Relaxed structures from a DFT study of Ti on B's site in BN (F-43m)

They can include metastable forms and reference structures, such as a clean host or a free molecule. Learned potentials proposed many of the starting structures, and made any amorphous part.

A periodic cell (B63N64Ti, net moment 1 μB), relaxed in HSE06:
128
Lattice="-7.2194 0 7.2194 0 7.2194 7.2194 -7.2194 7.2194 0" pbc="T T T"
Ti -7.219 7.216 0.018
B -1.804 3.607 1.802
N -2.706 2.703 2.702
N -4.512 4.509 2.702
N -6.319 6.318 2.703
N -8.118 8.114 2.703
B -1.805 1.802 3.608
B -3.609 3.606 3.607
B -5.413 5.41 3.608
B -1.805 5.411 3.605
B -7.219 7.216 3.608
B -5.408 9.025 3.617
N -4.512 2.704 4.508
N -6.316 4.508 4.508
N -2.707 4.509 4.508
N -8.121 6.313 4.509
N -4.513 6.312 4.508
N -9.924 8.12 4.508
N -6.316 8.119 4.509
N -8.122 9.923 4.508
B -5.413 3.607 5.411
B -1.805 3.605 5.411
B -7.218 5.411 5.412
B -3.613 5.41 5.411
B -9.022 7.217 5.412
B -5.416 7.215 5.412
B -10.825 9.022 5.411
B -7.22 9.021 5.412
B -3.62 9.025 5.408
B -5.409 10.817 5.409
N -6.318 2.704 6.316
N -8.121 4.509 6.312
N -4.513 4.509 6.311
N -9.922 6.313 6.312
N -6.317 6.314 6.313
N -2.714 6.314 6.314
N -11.724 8.117 6.314
N -8.12 8.118 6.313
N -4.515 8.119 6.312
N -9.924 9.923 6.311
N -6.317 9.922 6.312
N -8.119 11.727 6.316
B -7.218 3.607 7.217
B -9.022 5.411 7.218
B -5.415 5.41 7.216
B -10.822 7.217 7.216
B -7.219 7.216 7.217
B -3.615 7.215 7.216
B -9.022 9.021 7.216
B -5.416 9.021 7.218
B -12.587 9.063 7.241
B -10.829 10.825 7.219
B -7.22 10.825 7.217
B -9.069 12.588 7.24
N -8.118 2.704 8.113
N -9.925 4.509 8.118
N -6.316 4.51 8.118
N -11.724 6.316 8.115
N -8.12 6.314 8.117
N -4.515 6.312 8.119
N -9.922 8.12 8.118
N -6.317 8.118 8.117
N -2.714 8.116 8.115
N -8.122 9.922 8.118
N -4.513 9.923 8.118
N -11.7 9.952 8.12
N -9.957 11.699 8.12
N -6.32 11.727 8.114
N -13.36 8.277 8.275
N -8.297 13.375 8.274
B -10.825 5.41 9.022
B -7.22 5.411 9.022
B -3.621 5.406 9.027
B -9.022 7.215 9.022
B -5.415 7.216 9.022
B -10.816 9.026 9.027
B -7.218 9.021 9.022
B -3.613 9.021 9.022
B -12.628 10.835 9.026
B -9.029 10.816 9.026
B -5.414 10.824 9.022
B -12.585 7.242 9.065
B -14.411 9.059 9.059
B -7.246 12.592 9.058
B -9.071 14.409 9.065
N -8.122 4.509 9.922
N -9.925 6.312 9.921
N -6.316 6.313 9.921
N -8.121 8.119 9.921
N -4.513 8.12 9.921
N -13.533 9.949 9.949
N -9.925 9.924 9.924
N -6.316 9.923 9.922
N -11.732 11.728 9.924
N -8.124 11.702 9.949
N -11.699 8.12 9.952
N -9.957 13.531 9.952
B -5.409 5.407 10.818
B -10.828 7.218 10.827
B -7.219 7.216 10.825
B -9.028 9.024 10.818
B -5.414 9.021 10.825
B -14.435 10.826 10.827
B -10.829 10.826 10.827
B -7.222 10.825 10.827
B -9.029 12.626 10.837
B -10.83 14.433 10.828
N -8.119 6.316 11.725
N -9.955 8.12 11.7
N -6.319 8.115 11.725
N -11.731 9.924 11.727
N -8.124 9.947 11.703
N -13.533 11.704 11.703
N -9.926 11.727 11.727
N -11.702 13.531 11.7
B -9.066 7.241 12.59
B -7.245 9.054 12.596
B -9.029 10.834 12.628
B -14.412 12.597 12.596
B -10.818 12.626 12.627
B -12.591 14.41 12.59
N -8.287 8.268 13.378
N -13.37 13.383 13.378
N -9.955 9.95 13.531
N -11.702 11.701 13.531
B -9.067 9.061 14.408
B -10.829 10.826 14.433
B -12.59 12.59 14.408

A periodic cell (B63N64Ti, charge -1, net moment 2 μB), relaxed in HSE06:
128
Lattice="-7.2194 0 7.2194 0 7.2194 7.2194 -7.2194 7.2194 0" pbc="T T T"
B -1.803 3.606 1.803
B -3.613 5.416 1.803
N -2.707 2.704 2.706
N -4.514 4.511 2.705
N -6.321 6.321 2.711
N -8.117 8.117 2.711
B -3.611 3.608 3.611
B -5.419 5.416 3.61
B -1.803 5.415 3.612
B -7.22 7.218 3.608
B -9.022 9.019 3.61
N -4.515 2.704 4.513
N -6.318 4.512 4.512
N -2.708 4.511 4.512
N -8.123 6.315 4.513
N -4.515 6.315 4.513
N -9.926 8.12 4.513
N -6.317 8.122 4.514
N -8.123 9.923 4.513
B -5.419 3.607 5.418
B -7.221 5.413 5.415
B -3.61 5.416 5.418
B -9.025 7.217 5.415
B -5.415 7.219 5.415
B -10.832 9.019 5.418
B -7.22 9.023 5.415
B -9.022 10.828 5.418
N -6.325 2.708 6.322
N -8.124 4.512 6.315
N -4.515 4.512 6.316
N -9.925 6.314 6.315
N -6.319 6.316 6.316
N -2.712 6.321 6.319
N -11.73 8.114 6.322
N -8.122 8.12 6.317
N -4.516 8.122 6.314
N -9.926 9.923 6.316
N -6.316 9.923 6.314
N -8.117 11.725 6.319
Ti -7.197 0.027 7.191
B -7.221 3.603 7.221
B -9.026 5.413 7.22
B -5.415 5.413 7.221
B -10.834 7.217 7.221
B -7.22 7.218 7.22
B -3.608 7.218 7.22
B -9.025 9.023 7.221
B -5.415 9.023 7.219
B -10.827 10.83 7.225
B -7.22 10.83 7.22
B -12.6 9.057 7.264
B -9.049 12.608 7.256
N -8.119 2.707 8.117
N -9.926 4.512 8.121
N -6.317 4.513 8.122
N -11.731 6.319 8.117
N -8.122 6.316 8.12
N -4.515 6.315 8.121
N -9.925 8.121 8.122
N -6.319 8.12 8.12
N -2.712 8.117 8.115
N -8.123 9.923 8.121
N -4.514 9.923 8.121
N -11.698 9.96 8.124
N -9.955 11.702 8.123
N -6.321 11.725 8.115
N -13.354 8.303 8.312
N -8.286 13.371 8.286
B -7.22 5.412 9.025
B -9.026 7.218 9.025
B -5.415 7.217 9.025
B -10.821 9.03 9.031
B -7.221 9.023 9.025
B -3.61 9.019 9.022
B -12.628 10.837 9.031
B -9.03 10.823 9.029
B -5.419 10.828 9.022
B -10.835 12.628 9.029
B -12.602 7.257 9.064
B -14.4 9.055 9.065
B -7.257 12.607 9.051
B -9.05 14.4 9.051
N -8.123 4.512 9.924
N -9.926 6.315 9.924
N -6.317 6.314 9.924
N -8.124 8.122 9.924
N -4.514 8.12 9.924
N -9.927 9.927 9.925
N -6.318 9.924 9.924
N -11.731 11.73 9.925
N -11.698 8.123 9.959
N -13.535 9.959 9.959
N -8.125 11.702 9.953
N -9.956 13.533 9.954
B -10.83 7.224 10.829
B -7.221 7.217 10.834
B -12.628 9.029 10.838
B -9.032 9.03 10.82
B -5.419 9.019 10.832
B -14.434 10.827 10.83
B -10.829 10.829 10.829
B -7.226 10.831 10.826
B -12.628 12.626 10.821
B -9.029 12.628 10.834
B -10.827 14.432 10.827
N -8.119 6.319 11.728
N -9.962 8.123 11.696
N -6.324 8.114 11.728
N -11.732 9.926 11.73
N -8.126 9.96 11.695
N -13.534 11.696 11.696
N -9.927 11.73 11.729
N -11.697 13.532 11.695
B -9.065 7.258 12.601
B -10.839 9.03 12.627
B -7.266 9.06 12.598
B -12.628 10.819 12.628
B -9.032 10.837 12.627
B -14.4 12.592 12.602
B -10.821 12.626 12.628
B -12.599 14.391 12.6
N -8.316 8.307 13.349
N -13.353 13.342 13.352
N -9.962 9.96 13.532
N -11.698 11.696 13.533
B -9.066 9.057 14.398
B -10.83 10.828 14.434
B -12.601 12.592 14.399

A periodic cell (B63N64Ti, charge -3, net moment 4 μB), relaxed in HSE06:
128
Lattice="-7.2194 0 7.2194 0 7.2194 7.2194 -7.2194 7.2194 0" pbc="T T T"
N -2.707 2.705 2.707
N -4.514 4.512 2.706
N -6.32 6.319 2.713
N -8.119 8.118 2.713
B -3.611 3.609 3.611
B -5.421 5.419 3.61
B -1.802 5.416 3.614
B -7.22 7.218 3.61
B -9.019 9.017 3.61
N -4.513 2.705 4.514
N -6.317 4.512 4.512
N -2.707 4.512 4.514
N -8.123 6.315 4.514
N -4.514 6.316 4.512
N -9.926 8.121 4.512
N -6.317 8.122 4.514
N -8.123 9.924 4.512
B -5.42 3.609 5.424
B -7.22 5.412 5.414
B -3.61 5.419 5.424
B -9.027 7.218 5.414
B -5.413 7.219 5.414
B -10.83 9.018 5.425
B -7.219 9.025 5.414
B -9.02 10.829 5.424
N -6.325 2.714 6.319
N -8.124 4.514 6.315
N -4.513 4.512 6.316
N -9.925 6.314 6.315
N -6.318 6.317 6.317
N -2.715 6.324 6.319
N -11.724 8.113 6.319
N -8.122 8.12 6.317
N -4.515 8.123 6.315
N -9.926 9.925 6.316
N -6.316 9.923 6.315
N -8.114 11.722 6.319
B -7.221 3.607 7.222
B -9.027 5.412 7.22
B -5.412 5.411 7.221
B -10.832 7.216 7.223
B -7.22 7.218 7.22
B -3.608 7.22 7.223
B -9.028 9.026 7.221
B -5.413 9.025 7.22
B -10.83 10.828 7.226
B -7.218 10.83 7.223
B -12.618 9.04 7.256
B -9.041 12.617 7.256
N -8.12 2.711 8.118
N -9.927 4.511 8.122
N -6.317 4.514 8.123
N -11.728 6.317 8.118
N -8.122 6.316 8.12
N -4.515 6.316 8.123
N -9.925 8.121 8.122
N -6.318 8.121 8.121
N -2.712 8.119 8.118
N -8.123 9.923 8.122
N -4.513 9.925 8.122
N -11.702 9.956 8.123
N -9.957 11.7 8.123
N -6.319 11.726 8.118
N -13.37 8.288 8.296
N -8.29 13.368 8.297
B -9.02 3.608 9.023
B -10.83 5.419 9.023
B -7.22 5.411 9.029
B -9.027 7.218 9.029
B -5.412 7.219 9.029
B -12.621 7.252 9.046
B -14.405 9.037 9.047
B -10.827 9.029 9.03
B -7.22 9.026 9.029
B -3.609 9.018 9.023
B -12.629 10.831 9.03
B -9.031 10.825 9.03
B -5.42 10.829 9.024
B -10.832 12.626 9.03
B -7.254 12.619 9.048
B -9.038 14.405 9.047
N -8.123 4.511 9.926
N -9.926 6.315 9.926
N -6.317 6.315 9.924
N -8.123 8.121 9.924
N -4.513 8.121 9.925
N -9.929 9.927 9.924
N -6.317 9.925 9.926
N -11.731 11.729 9.924
N -11.704 8.123 9.955
N -13.535 9.953 9.955
N -8.125 11.703 9.955
N -9.955 13.532 9.955
B -10.834 7.227 10.827
B -7.22 7.218 10.837
B -12.63 9.028 10.834
B -9.032 9.031 10.819
B -5.418 9.02 10.833
B -14.431 10.824 10.826
B -10.83 10.828 10.829
B -7.228 10.833 10.826
B -12.627 12.625 10.82
B -9.029 12.629 10.834
B -10.825 14.43 10.826
N -8.118 6.32 11.734
N -9.963 8.125 11.692
N -6.321 8.117 11.734
N -11.732 9.926 11.728
N -8.127 9.962 11.692
N -13.533 11.694 11.692
N -9.928 11.73 11.729
N -11.695 13.531 11.691
B -9.067 7.261 12.61
B -10.838 9.031 12.629
B -7.263 9.065 12.61
B -12.626 10.82 12.63
B -9.033 10.837 12.63
B -14.396 12.591 12.61
B -10.822 12.625 12.629
B -12.592 14.395 12.609
N -8.33 8.328 13.343
N -13.33 13.328 13.344
N -9.964 9.963 13.534
N -11.695 11.693 13.534
Ti -7.218 7.219 14.35
B -9.056 9.054 14.408
B -10.829 10.828 14.431
B -12.603 12.601 14.407

A periodic cell (B63N64Ti, charge -2, net moment 3 μB), relaxed in HSE06:
128
Lattice="-7.2194 0 7.2194 0 7.2194 7.2194 -7.2194 7.2194 0" pbc="T T T"
N -2.707 2.706 2.706
N -4.514 4.513 2.705
N -6.322 6.322 2.712
N -8.118 8.117 2.712
B -5.418 1.801 3.616
B -3.611 3.609 3.613
B -5.42 5.418 3.614
B -1.802 5.417 3.616
B -7.221 7.219 3.612
B -9.021 9.019 3.613
B -5.41 9.029 3.619
B -7.213 10.824 3.61
N -4.515 2.705 4.513
N -6.318 4.513 4.512
N -2.707 4.512 4.512
N -8.124 6.315 4.514
N -4.514 6.317 4.512
N -9.926 8.121 4.513
N -6.317 8.122 4.513
N -8.123 9.924 4.512
B -5.419 3.609 5.417
B -7.222 5.413 5.412
B -3.611 5.418 5.416
B -9.026 7.218 5.412
B -5.415 7.22 5.412
B -10.831 9.02 5.416
B -7.219 9.024 5.411
B -9.021 10.829 5.416
N -6.325 2.712 6.322
N -8.125 4.514 6.315
N -4.514 4.513 6.316
N -9.925 6.314 6.315
N -6.319 6.317 6.317
N -2.712 6.323 6.32
N -11.729 8.113 6.32
N -8.122 8.121 6.317
N -4.515 8.123 6.315
N -9.925 9.925 6.316
N -6.315 9.923 6.314
N -8.116 11.725 6.319
B -7.223 3.607 7.225
B -9.026 5.413 7.223
B -5.414 5.412 7.224
B -10.833 7.217 7.224
B -7.221 7.219 7.223
B -3.609 7.22 7.225
B -9.027 9.024 7.224
B -5.414 9.024 7.223
B -10.83 10.829 7.229
B -7.218 10.831 7.224
B -12.608 9.056 7.266
B -9.052 12.606 7.263
N -8.12 2.713 8.117
N -9.927 4.513 8.12
N -6.317 4.513 8.123
N -11.729 6.32 8.115
N -8.122 6.317 8.121
N -4.515 6.315 8.122
N -9.925 8.121 8.122
N -6.319 8.121 8.12
N -2.713 8.118 8.117
N -8.124 9.924 8.122
N -4.513 9.924 8.121
N -11.7 9.957 8.123
N -9.96 11.7 8.123
N -6.32 11.725 8.115
N -13.366 8.301 8.299
N -8.293 13.363 8.291
B -9.021 3.609 9.018
B -10.831 5.418 9.018
B -7.22 5.413 9.024
B -9.026 7.219 9.024
B -5.414 7.219 9.024
B -10.822 9.029 9.027
B -7.22 9.025 9.023
B -3.61 9.019 9.019
B -12.628 10.834 9.028
B -9.031 10.824 9.027
B -5.42 10.829 9.018
B -10.836 12.626 9.027
B -7.256 12.61 9.048
B -9.046 14.403 9.046
B -12.614 7.258 9.051
B -14.406 9.049 9.05
N -8.123 4.513 9.925
N -9.926 6.316 9.925
N -6.316 6.314 9.924
N -8.123 8.122 9.925
N -4.514 8.121 9.925
N -9.928 9.927 9.926
N -6.318 9.924 9.925
N -11.731 11.73 9.925
N -11.702 8.124 9.956
N -13.535 9.956 9.958
N -8.125 11.701 9.957
N -9.956 13.532 9.955
B -10.832 7.226 10.83
B -7.22 7.218 10.837
B -9.031 9.03 10.824
B -10.83 10.829 10.833
B -7.226 10.831 10.831
B -12.627 12.624 10.823
B -9.029 12.627 10.837
B -10.825 14.431 10.829
N -8.118 6.32 11.731
N -9.961 8.125 11.697
N -6.322 8.115 11.729
N -11.732 9.926 11.73
N -8.126 9.959 11.696
N -13.534 11.694 11.693
N -9.927 11.73 11.729
N -11.696 13.532 11.694
B -9.062 7.262 12.604
B -10.837 9.031 12.627
B -7.265 9.062 12.602
B -12.627 10.819 12.625
B -9.032 10.836 12.626
B -14.397 12.588 12.596
B -10.82 12.624 12.626
B -12.596 14.391 12.596
N -13.343 13.333 13.342
N -8.309 8.311 13.355
N -9.961 9.959 13.534
N -11.695 11.694 13.534
Ti -7.202 7.212 14.396
B -9.054 9.053 14.409
B -10.828 10.827 14.435
B -12.602 12.595 14.404

A periodic cell (B63N64Ti, charge +1), relaxed in DD-RSH-CAM:
128
Lattice="-7.2194 0 7.2194 0 7.2194 7.2194 -7.2194 7.2194 0" pbc="T T T"
B -3.61 3.609 0
Ti -7.22 7.219 0.021
B -3.617 1.809 1.81
B -5.41 3.602 1.809
B -1.81 3.615 1.81
B -3.604 5.409 1.81
N -2.708 2.707 2.705
N -4.512 4.511 2.705
N -6.319 6.317 2.708
N -8.121 8.12 2.708
B -3.611 0 3.611
B -5.41 1.809 3.603
B -1.811 1.809 3.616
B -7.22 3.608 3.611
B -3.61 3.609 3.61
B -0.001 3.61 3.611
B -9.028 5.41 3.622
B -5.41 5.408 3.616
B -1.81 5.409 3.603
B -7.22 7.218 3.619
B -3.609 7.218 3.611
B -5.411 9.027 3.622
N -4.512 2.707 4.509
N -6.316 4.511 4.51
N -2.709 4.51 4.509
N -8.123 6.316 4.511
N -4.513 6.315 4.51
N -9.927 8.122 4.51
N -6.317 8.121 4.511
N -8.123 9.926 4.51
B -3.604 1.809 5.409
B -9.027 3.619 5.412
B -5.41 3.615 5.41
B -1.81 3.602 5.41
B -10.819 5.411 5.412
B -7.218 5.415 5.416
B -3.617 5.409 5.41
B -9.023 7.22 5.416
B -5.417 7.216 5.416
B -7.222 9.022 5.416
B -3.621 9.026 5.412
B -5.412 10.818 5.412
N -6.317 2.71 6.315
N -8.122 4.513 6.314
N -4.513 4.511 6.313
N -9.926 6.316 6.314
N -6.318 6.316 6.315
N -2.712 6.315 6.315
N -11.727 8.122 6.314
N -8.122 8.121 6.315
N -4.514 8.121 6.314
N -9.927 9.925 6.313
N -6.317 9.924 6.315
N -8.123 11.726 6.315
B -7.219 3.618 7.219
B -3.61 3.609 7.219
B -9.023 5.415 7.221
B -5.416 5.415 7.217
B -10.82 7.219 7.219
B -7.22 7.218 7.219
B -3.62 7.218 7.219
B -9.023 9.022 7.217
B -5.417 9.021 7.221
B -12.584 9.074 7.225
B -7.221 10.819 7.219
B -9.075 12.582 7.225
N -8.121 2.71 8.119
N -9.927 4.511 8.12
N -6.317 4.513 8.12
N -11.728 6.317 8.119
N -8.122 6.316 8.119
N -4.514 6.315 8.12
N -9.926 8.121 8.12
N -6.318 8.121 8.119
N -2.712 8.12 8.119
N -11.709 9.949 8.122
N -8.123 9.924 8.12
N -4.513 9.926 8.12
N -9.95 11.707 8.122
N -6.318 11.727 8.119
N -13.394 8.263 8.256
N -8.265 13.393 8.256
B -5.411 3.621 9.028
B -7.222 5.415 9.022
B -3.623 5.41 9.028
B -9.023 7.217 9.022
B -5.417 7.22 9.023
B -10.817 9.027 9.028
B -7.218 9.022 9.023
B -9.028 10.816 9.028
B -12.582 7.226 9.074
B -14.431 9.076 9.075
B -7.228 12.58 9.075
B -9.077 14.43 9.074
N -8.123 4.511 9.924
N -9.927 6.315 9.924
N -6.317 6.315 9.923
N -11.709 8.122 9.948
N -8.123 8.121 9.923
N -4.513 8.122 9.924
N -13.536 9.949 9.948
N -9.927 9.925 9.925
N -6.316 9.926 9.924
N -11.732 11.731 9.926
N -8.124 11.707 9.948
N -9.95 13.534 9.948
B -5.412 5.411 10.819
B -7.22 7.218 10.819
B -9.027 9.026 10.819
B -10.83 10.828 10.83
N -8.123 6.315 11.723
N -9.948 8.122 11.709
N -6.317 8.122 11.723
N -11.732 9.926 11.731
N -8.123 9.946 11.709
N -13.536 11.71 11.709
N -9.927 11.73 11.731
N -11.711 13.534 11.709
B -9.071 7.224 12.585
B -7.226 9.069 12.585
B -14.433 12.587 12.585
B -12.588 14.432 12.585
N -8.251 8.249 13.399
N -13.408 13.407 13.399
N -9.947 9.946 13.534
N -11.712 11.71 13.534
B -9.073 9.071 14.43
B -12.586 12.585 14.43

A periodic cell (B63N64Ti, net moment 1 μB), relaxed in DD-RSH-CAM:
128
Lattice="-7.2194 0 7.2194 0 7.2194 7.2194 -7.2194 7.2194 0" pbc="T T T"
Ti -7.219 7.216 0.018
B -1.805 3.607 1.802
N -2.706 2.703 2.702
N -4.512 4.509 2.702
N -6.319 6.318 2.703
N -8.118 8.114 2.703
B -1.805 1.802 3.608
B -3.609 3.606 3.607
B -5.413 5.41 3.609
B -1.805 5.411 3.605
B -7.219 7.216 3.608
B -5.408 9.025 3.618
N -4.512 2.704 4.508
N -6.316 4.508 4.508
N -2.707 4.509 4.507
N -8.121 6.313 4.509
N -4.513 6.312 4.508
N -9.925 8.119 4.508
N -6.316 8.119 4.509
N -8.122 9.923 4.508
B -5.413 3.607 5.412
B -1.805 3.605 5.411
B -7.218 5.411 5.412
B -3.613 5.41 5.411
B -9.022 7.217 5.412
B -5.416 7.215 5.412
B -10.825 9.022 5.411
B -7.22 9.021 5.412
B -3.62 9.025 5.408
B -5.409 10.817 5.409
N -6.319 2.704 6.316
N -8.121 4.509 6.312
N -4.513 4.509 6.311
N -9.922 6.313 6.311
N -6.317 6.314 6.313
N -2.714 6.315 6.314
N -11.724 8.117 6.314
N -8.12 8.118 6.313
N -4.516 8.119 6.312
N -9.924 9.923 6.311
N -6.317 9.922 6.312
N -8.119 11.727 6.316
B -7.218 3.607 7.217
B -9.022 5.411 7.218
B -5.415 5.41 7.216
B -10.822 7.217 7.217
B -7.219 7.216 7.217
B -3.615 7.215 7.216
B -9.022 9.021 7.216
B -5.416 9.021 7.218
B -12.587 9.064 7.242
B -10.829 10.825 7.22
B -7.22 10.825 7.217
B -9.07 12.587 7.242
N -8.118 2.704 8.113
N -9.925 4.509 8.118
N -6.316 4.51 8.118
N -11.724 6.316 8.115
N -8.12 6.314 8.117
N -4.515 6.312 8.118
N -9.922 8.12 8.118
N -6.317 8.118 8.117
N -2.714 8.116 8.115
N -8.122 9.922 8.118
N -4.513 9.923 8.118
N -11.7 9.952 8.12
N -9.957 11.699 8.12
N -6.32 11.727 8.113
N -13.36 8.276 8.275
N -8.297 13.376 8.274
B -10.825 5.41 9.022
B -7.22 5.411 9.022
B -3.621 5.406 9.027
B -9.022 7.215 9.022
B -5.416 7.217 9.022
B -10.816 9.026 9.027
B -7.218 9.021 9.022
B -3.613 9.021 9.022
B -12.628 10.835 9.026
B -9.029 10.816 9.026
B -5.414 10.824 9.022
B -12.584 7.244 9.066
B -14.409 9.059 9.059
B -7.248 12.592 9.059
B -9.072 14.407 9.065
N -8.122 4.508 9.922
N -9.925 6.313 9.921
N -6.316 6.312 9.921
N -8.121 8.119 9.921
N -4.513 8.119 9.921
N -13.533 9.949 9.949
N -9.925 9.924 9.924
N -6.316 9.923 9.922
N -11.732 11.728 9.924
N -8.124 11.702 9.949
N -11.699 8.12 9.952
N -9.958 13.531 9.952
B -5.409 5.407 10.818
B -10.828 7.219 10.828
B -7.219 7.216 10.825
B -9.029 9.025 10.818
B -5.414 9.021 10.825
B -14.435 10.826 10.828
B -10.829 10.826 10.827
B -7.223 10.825 10.827
B -9.029 12.626 10.837
B -10.829 14.432 10.828
N -8.119 6.316 11.724
N -9.955 8.12 11.699
N -6.319 8.115 11.724
N -11.731 9.924 11.727
N -8.124 9.947 11.703
N -13.533 11.704 11.703
N -9.926 11.727 11.728
N -11.702 13.531 11.7
B -9.067 7.243 12.589
B -7.247 9.055 12.596
B -9.029 10.834 12.628
B -14.41 12.596 12.596
B -10.818 12.626 12.627
B -12.59 14.409 12.589
N -8.287 8.267 13.378
N -13.37 13.383 13.378
N -9.955 9.95 13.531
N -11.702 11.701 13.531
B -9.068 9.061 14.406
B -10.829 10.826 14.432
B -12.589 12.59 14.406

A periodic cell (B63N64Ti, charge -1, net moment 2 μB), relaxed in DD-RSH-CAM:
128
Lattice="-7.2194 0 7.2194 0 7.2194 7.2194 -7.2194 7.2194 0" pbc="T T T"
N -2.707 2.705 2.704
N -4.514 4.513 2.704
N -6.322 6.322 2.708
N -8.116 8.117 2.708
B -3.61 3.609 3.61
B -5.418 5.417 3.608
B -7.22 7.219 3.607
B -9.021 9.02 3.608
N -4.514 2.705 4.511
N -6.318 4.513 4.511
N -2.706 4.512 4.511
N -8.123 6.315 4.513
N -4.514 6.316 4.512
N -9.926 8.12 4.511
N -6.316 8.122 4.513
N -8.122 9.924 4.512
B -5.418 3.607 5.417
B -7.221 5.413 5.415
B -3.609 5.417 5.417
B -9.025 7.218 5.415
B -5.415 7.219 5.414
B -10.831 9.02 5.418
B -7.22 9.024 5.415
B -9.021 10.829 5.417
N -6.324 2.71 6.321
N -8.124 4.513 6.314
N -4.514 4.513 6.315
N -9.925 6.314 6.314
N -6.318 6.317 6.316
N -2.711 6.322 6.318
N -11.728 8.114 6.321
N -8.122 8.12 6.316
N -4.515 8.122 6.314
N -9.925 9.924 6.315
N -6.316 9.923 6.314
N -8.117 11.727 6.319
Ti -7.216 0.004 7.215
B -7.22 3.605 7.22
B -9.025 5.413 7.219
B -5.415 5.413 7.22
B -10.833 7.218 7.221
B -7.22 7.218 7.22
B -3.608 7.218 7.219
B -9.025 9.024 7.221
B -5.415 9.024 7.219
B -10.829 10.829 7.226
B -7.22 10.831 7.219
B -12.6 9.057 7.264
B -9.057 12.601 7.259
N -8.118 2.71 8.116
N -9.926 4.512 8.12
N -6.316 4.513 8.122
N -11.728 6.32 8.116
N -8.122 6.316 8.12
N -4.515 6.315 8.121
N -9.925 8.123 8.122
N -6.318 8.12 8.12
N -2.711 8.117 8.114
N -8.123 9.924 8.121
N -4.514 9.924 8.12
N -11.698 9.959 8.123
N -9.959 11.699 8.124
N -6.321 11.727 8.114
N -13.354 8.304 8.306
N -8.301 13.356 8.299
B -9.021 3.607 9.021
B -10.831 5.417 9.021
B -7.219 5.413 9.025
B -9.025 7.219 9.025
B -5.415 7.218 9.025
B -10.821 9.03 9.032
B -7.221 9.024 9.025
B -3.609 9.02 9.021
B -12.628 10.836 9.031
B -9.031 10.821 9.031
B -5.418 10.829 9.021
B -10.837 12.627 9.031
B -12.601 7.262 9.06
B -14.395 9.057 9.061
B -7.261 12.6 9.057
B -9.057 14.397 9.057
N -8.122 4.512 9.924
N -9.926 6.316 9.924
N -6.316 6.314 9.923
N -8.125 8.123 9.923
N -4.514 8.121 9.923
N -9.928 9.926 9.926
N -6.318 9.925 9.923
N -11.732 11.729 9.926
N -11.698 8.122 9.959
N -13.536 9.959 9.959
N -8.126 11.699 9.957
N -9.959 13.532 9.957
B -9.021 5.417 10.83
B -10.83 7.226 10.829
B -7.221 7.218 10.833
B -12.628 9.03 10.838
B -9.032 9.03 10.821
B -5.418 9.02 10.831
B -14.432 10.827 10.829
B -10.83 10.828 10.83
B -7.227 10.829 10.828
B -12.628 12.626 10.822
B -9.031 12.627 10.837
B -10.828 14.431 10.828
N -8.118 6.32 11.726
N -9.961 8.122 11.697
N -6.323 8.115 11.725
N -11.732 9.925 11.731
N -8.124 9.959 11.696
N -13.535 11.696 11.697
N -9.928 11.729 11.73
N -11.698 13.533 11.696
B -9.061 7.263 12.6
B -10.838 9.03 12.627
B -7.267 9.059 12.599
B -12.628 10.82 12.627
B -9.032 10.836 12.628
B -14.395 12.596 12.601
B -10.821 12.626 12.628
B -12.599 14.391 12.599
N -8.309 8.305 13.351
N -13.353 13.348 13.351
N -9.961 9.959 13.534
N -11.699 11.696 13.534
B -9.062 9.058 14.393
B -10.83 10.828 14.431
B -12.6 12.596 14.394
